Crystal record: LiNaIn2Se4 (I-4)

This crystal was modelled from LiAgIn2Te4 (I-4; itself made from AgInTe2 by substitution) by replacing Te by Se, then replacing Ag by Na.

The geometry is from PBEsol (Quantum ESPRESSO, 50 Ry cutoff) under symmetry constraints. Values from the machine-learned potential MACE-MPA-0+D3(BJ) follow a separate relaxation.

Computing times, on virtual CPUs of a shared server
Method | k-points | One run
PBEsol (Quantum ESPRESSO) | 6×6×6 | 1.9 min on 8 CPUs
MACE-MPA-0+D3(BJ) | n/a | under 1 s on 1 CPU
One run is the wall time to compute the 8-atom cell from scratch, at fixed geometry with those k-points, plus any analysis of its bands, orbitals and charges, which differs between methods.

data_LiNaIn2Se4
_symmetry_space_group_name_H-M 'I-4'
_symmetry_Int_Tables_number 82
_cell_length_a 6.302
_cell_length_b 6.302
_cell_length_c 11.347
_cell_angle_alpha 90
_cell_angle_beta 90
_cell_angle_gamma 90
loop_
_atom_site_label
_atom_site_fract_x
_atom_site_fract_y
_atom_site_fract_z
Li1 0 0 0
Na1 0.5 0 0.25
In1 0 0 0.5
In2 0 0.5 0.25
Se1 0.2353 0.2656 0.3837

Na has 4 Se at 2.81 Å; Li has 4 Se at 2.59 Å; In has 4 Se at 2.59 to 2.60 Å.

At 0 K, MACE-MPA-0+D3(BJ) finds no imaginary vibration in a supercell of 64 atoms.

Property | Method and value
Band gap (eV) | PBEsol gives 1.52
Formation energy (eV/atom) | PBEsol gives −0.789, MACE-MPA-0+D3(BJ) gives −0.841
Volume per atom (Å³) | PBEsol gives 28.17, MACE-MPA-0+D3(BJ) gives 27.82
Bulk modulus (GPa) | MACE-MPA-0+D3(BJ) gives 35

In PBEsol the gap is direct; the valence edge is mainly Se p; the conduction edge is mainly Se p, In s and Se s.